Relaxed structures: SiGe

In SiGe, one Ge atom in 15 (site 2 of 3) was replaced by As or Sn. All runs used one cell of 30 atoms, in which the atoms and the lattice relaxed.

As substituting for Ge (site 2 of 3) in SiGe (C2), 1 in 15, relaxed in r2SCAN (VASP):
30
Lattice="-6.1889 0.0037 6.2243 6.1781 0.0009 6.2134 -6.1854 8.3148 0.0086" pbc="T T T"
Si -1.866 2.235 0.585
Si -3.682 3.608 1.182
Ge -5.553 7.765 1.812
Ge -1.253 0.861 2.451
Ge -3.137 4.912 3.124
Ge -4.945 6.425 3.77
Ge -0.654 2.203 4.408
Ge -6.822 4.985 4.403
Si 3.664 0.845 5.013
Si -2.491 3.604 5.034
Si -8.676 6.37 5.035
Si -4.319 2.239 5.635
Si -4.325 7.788 5.642
Si 0.007 0.788 6.23
Si -6.198 3.549 6.211
Si -0.012 6.314 6.225
Si -1.883 5.01 6.815
Si -8.059 7.8 6.798
Si -3.697 0.835 7.425
Si -3.692 6.394 7.424
Ge 0.637 2.23 8.038
Ge -5.515 4.953 8.026
Ge -1.258 3.635 8.673
As -7.438 6.403 8.682
Ge -3.107 2.178 9.325
Ge -3.093 7.709 9.342
Ge 1.255 0.867 9.971
Ge -4.955 3.63 10.009
Ge -6.826 7.797 10.672
Si -4.328 5.023 11.854

As substituting for Ge (site 2 of 3) in SiGe (C2), 1 in 15, relaxed in PBEsol (GPAW):
30
Lattice="-6.1957 0.0032 6.237 6.1825 0.0008 6.2238 -6.1907 8.3276 0.0093" pbc="T T T"
Si -1.869 2.238 0.584
Si -3.683 3.614 1.18
Ge -5.56 7.778 1.811
Ge -1.256 0.863 2.456
Ge -3.138 4.919 3.13
Ge -4.949 6.438 3.775
Ge -0.656 2.204 4.418
Ge -6.825 4.991 4.412
Si 3.662 0.847 5.023
Si -2.495 3.61 5.047
Si -8.683 6.378 5.051
Si -4.323 2.242 5.647
Si -4.328 7.8 5.655
Si 0.007 0.785 6.243
Si -6.204 3.549 6.223
Si -0.015 6.318 6.235
Si -1.89 5.019 6.827
Si -8.066 7.81 6.813
Si -3.699 0.836 7.435
Si -3.696 6.405 7.437
Ge -5.523 4.96 8.041
Ge 0.637 2.236 8.052
Ge -1.262 3.641 8.69
As -7.446 6.412 8.7
Ge -3.112 2.181 9.341
Ge -3.096 7.72 9.363
Ge 1.253 0.869 9.989
Ge -4.962 3.636 10.03
Ge -6.835 7.807 10.692
Si -4.333 5.032 11.878

Sn substituting for Ge (site 2 of 3) in SiGe (C2), 1 in 15, relaxed in r2SCAN (VASP):
30
Lattice="-6.2296 -0.0001 6.2365 6.2302 -0.0014 6.2371 -6.2308 8.3655 -0.0014" pbc="T T T"
Si -1.89 2.27 0.609
Si -3.747 3.611 1.207
Ge -5.578 7.798 1.849
Ge -1.26 0.856 2.46
Ge -3.217 4.895 3.16
Ge -4.998 6.437 3.8
Ge -0.636 2.245 4.391
Ge -6.897 5.025 4.42
Si -8.768 6.417 5.002
Si 3.721 0.853 5.063
Si -2.514 3.61 5.056
Si -4.352 2.256 5.647
Si 1.882 5.04 5.648
Si -4.349 7.835 5.646
Si -0.003 0.804 6.204
Si -6.23 3.564 6.216
Si 0.025 6.365 6.266
Si -8.153 7.903 6.717
Si -1.857 5.049 6.818
Si -3.74 0.851 7.437
Si -3.689 6.411 7.411
Ge -5.483 4.95 8.021
Ge 0.623 2.214 8.051
Ge -1.26 3.654 8.699
Sn -7.489 6.439 8.701
Ge -3.124 7.745 9.328
Ge -3.094 2.162 9.362
Ge 1.282 0.875 10.011
Ge -4.94 3.634 10.009
Ge -6.833 7.874 10.755

Sn substituting for Ge (site 2 of 3) in SiGe (C2), 1 in 15, relaxed in PBEsol (GPAW):
30
Lattice="-6.2352 -0.0002 6.2431 6.237 -0.0014 6.2449 -6.2369 8.3754 -0.002" pbc="T T T"
Si -1.892 2.274 0.609
Si -3.749 3.615 1.204
Ge -5.584 7.807 1.849
Ge -1.261 0.857 2.463
Ge -3.217 4.901 3.163
Ge -5.001 6.446 3.805
Ge -0.635 2.247 4.396
Ge -6.904 5.032 4.426
Si -8.779 6.424 5.011
Si 3.724 0.854 5.073
Si -2.515 3.614 5.066
Si -4.354 2.26 5.655
Si 1.885 5.046 5.657
Si -4.352 7.847 5.654
Si -0.002 0.8 6.212
Si -6.238 3.563 6.221
Si 0.026 6.367 6.273
Si -8.161 7.913 6.725
Si -1.859 5.056 6.824
Si -3.743 0.853 7.443
Si -3.692 6.419 7.415
Ge -5.492 4.957 8.029
Ge 0.623 2.217 8.06
Ge -1.261 3.662 8.709
Sn -7.497 6.449 8.709
Ge -3.126 7.752 9.338
Ge -3.095 2.163 9.373
Ge 1.287 0.877 10.021
Ge -4.943 3.64 10.02
Ge -6.838 7.881 10.765
